Relaxed structures: InAs

One point defect at a time was put into InAs: As-on-In antisite; As interstitial; Ar interstitial. The perfect cell has 36 atoms. Its lattice was held, and the atoms relaxed.

A neutral As-on-In antisite in InAs (P63mc), 36-atom cell, spin-polarized, relaxed in r2SCAN (VASP):
{"group": "R3m", "cell": {"a": 12.933, "c": 21.25}, "sites": [["As", "3a", 0, 0, 0.2644], ["As", "3a", 0, 0, 0.599], ["As", "3a", 0, 0, 0.7225], ["As", "3a", 0, 0, 0.93], ["As", "9b", 0.2215, 0.1107, 0.7626], ["As", "9b", 0.2215, 0.1108, 0.0973], ["As", "9b", 0.2216, 0.1108, 0.4316], ["As", "18c", 0.0004, 0.3327, 0.9304], ["In", "3a", 0, 0, 0.0547], ["In", "3a", 0, 0, 0.3891], ["In", "9b", 0.2216, 0.1108, 0.222], ["In", "9b", 0.2217, 0.4434, 0.2234], ["In", "9b", 0.2218, 0.1109, 0.888], ["In", "18c", 0.0004, 0.3324, 0.0551]]}

A neutral As-on-In antisite in InAs (P63mc), 36-atom cell, spin-polarized, relaxed in PBEsol (GPAW):
{"group": "R3m", "cell": {"a": 12.864, "c": 21.143}, "sites": [["As", "3a", 0, 0, 0.2645], ["As", "3a", 0, 0, 0.5993], ["As", "3a", 0, 0, 0.7225], ["As", "3a", 0, 0, 0.9299], ["As", "9b", 0.2213, 0.1107, 0.7623], ["As", "9b", 0.2214, 0.1107, 0.0973], ["As", "9b", 0.2214, 0.1107, 0.4318], ["As", "18c", 0.0005, 0.3325, 0.9304], ["In", "3a", 0, 0, 0.0546], ["In", "3a", 0, 0, 0.3891], ["In", "9b", 0.2215, 0.1107, 0.222], ["In", "9b", 0.2217, 0.4433, 0.2236], ["In", "9b", 0.2218, 0.1109, 0.8877], ["In", "18c", 0.0006, 0.3324, 0.0551]]}

A neutral As interstitial in InAs (P63mc), 36-atom cell, relaxed in r2SCAN (VASP):
37
Lattice="-6.4663 -3.7333 7.0833 0 7.4666 7.0833 -6.4663 3.7333 -7.0833" pbc="T T T"
As -7.406 3.028 -4.889
As -4.236 2.436 -4.378
As -6.416 6.254 -4.39
As -2.155 1.292 -0.92
As -4.311 4.936 -0.854
As -6.431 8.651 -0.906
As -10.785 1.172 -0.803
As -6.459 1.172 -0.802
As -8.621 4.908 -0.846
In -8.622 2.418 0.037
In -4.313 2.449 0.048
In -6.468 6.18 0.009
As -3.376 -0.704 2.191
As -6.546 -1.297 2.706
As -8.622 2.463 2.683
As -4.36 2.517 2.695
As -10.729 6.223 2.655
As -6.513 6.22 2.655
As -2.155 6.179 2.682
In -4.362 5 3.541
In -10.757 1.191 3.58
In -6.488 1.191 3.581
In -2.153 1.403 3.626
In -8.622 4.937 3.589
In -6.364 8.632 3.666
As -6.465 1.204 6.23
As -8.621 4.932 6.227
As -4.343 4.92 6.179
In -2.152 6.236 6.824
In -6.464 -1.284 7.131
In -4.308 2.448 7.092
In -8.622 2.45 7.115
In -10.774 6.151 7.161
In -6.468 6.152 7.162
In -6.413 1.269 10.623
In -8.624 4.925 10.63
In -4.416 4.902 10.749

A neutral As interstitial in InAs (P63mc), 36-atom cell, relaxed in PBEsol (GPAW):
37
Lattice="-6.4322 -3.7136 7.0476 0 7.4272 7.0476 -6.4322 3.7136 -7.0476" pbc="T T T"
As -7.335 3.075 -4.927
As -4.238 2.425 -4.353
As -6.386 6.212 -4.363
As -2.143 1.27 -0.92
As -6.382 8.592 -0.898
As -10.719 1.169 -0.811
As -6.432 1.169 -0.81
As -8.576 4.873 -0.822
As -4.285 4.896 -0.837
In -6.429 6.136 0.018
In -8.576 2.396 0.057
In -4.289 2.416 0.052
As -3.394 -0.636 2.114
As -10.664 6.199 2.648
As -6.486 6.195 2.649
As -6.49 -1.29 2.696
As -8.577 2.444 2.686
As -4.332 2.492 2.687
As -2.145 6.149 2.676
In -4.344 4.975 3.527
In -10.704 1.183 3.573
In -6.45 1.181 3.574
In -2.141 1.373 3.628
In -8.576 4.908 3.579
In -6.388 8.613 3.628
As -6.434 1.184 6.211
As -8.576 4.902 6.205
As -4.335 4.881 6.154
In -2.14 6.174 6.763
In -6.43 -1.296 7.098
In -8.576 2.432 7.088
In -4.289 2.424 7.066
In -10.715 6.128 7.126
In -6.437 6.128 7.128
In -6.374 1.266 10.571
In -8.581 4.909 10.568
In -4.336 4.904 10.674

A neutral Ar interstitial in InAs (P63mc), 36-atom cell, relaxed in r2SCAN (VASP):
{"group": "R3m", "cell": {"a": 12.933, "c": 21.25}, "sites": [["Ar", "3a", 0, 0, 0.1001], ["As", "9b", 0.1068, 0.2135, 0.8692], ["As", "9b", 0.1096, 0.5548, 0.8663], ["As", "9b", 0.1104, 0.2209, 0.5303], ["As", "9b", 0.2164, 0.4327, 0.6995], ["As", "9b", 0.2208, 0.1104, 0.699], ["As", "9b", 0.2211, 0.1106, 0.365], ["In", "9b", 0.1087, 0.2175, 0.6543], ["In", "9b", 0.1089, 0.5545, 0.9904], ["In", "9b", 0.1108, 0.2217, 0.9937], ["In", "9b", 0.2156, 0.4312, 0.8277], ["In", "9b", 0.2218, 0.4436, 0.1561], ["In", "9b", 0.2218, 0.4436, 0.4901]]}

A neutral Ar interstitial in InAs (P63mc), 36-atom cell, relaxed in PBEsol (GPAW):
{"group": "R3m", "cell": {"a": 12.864, "c": 21.143}, "sites": [["Ar", "3a", 0, 0, 0.0997], ["As", "9b", 0.1064, 0.2127, 0.8696], ["As", "9b", 0.1103, 0.5551, 0.866], ["As", "9b", 0.1103, 0.2207, 0.5302], ["As", "9b", 0.2164, 0.4328, 0.7], ["As", "9b", 0.2208, 0.1104, 0.699], ["As", "9b", 0.221, 0.1105, 0.3649], ["In", "9b", 0.1088, 0.2175, 0.6541], ["In", "9b", 0.1088, 0.5544, 0.9901], ["In", "9b", 0.1107, 0.2214, 0.994], ["In", "9b", 0.2152, 0.4304, 0.8278], ["In", "9b", 0.2216, 0.4433, 0.1559], ["In", "9b", 0.2218, 0.4436, 0.49]]}
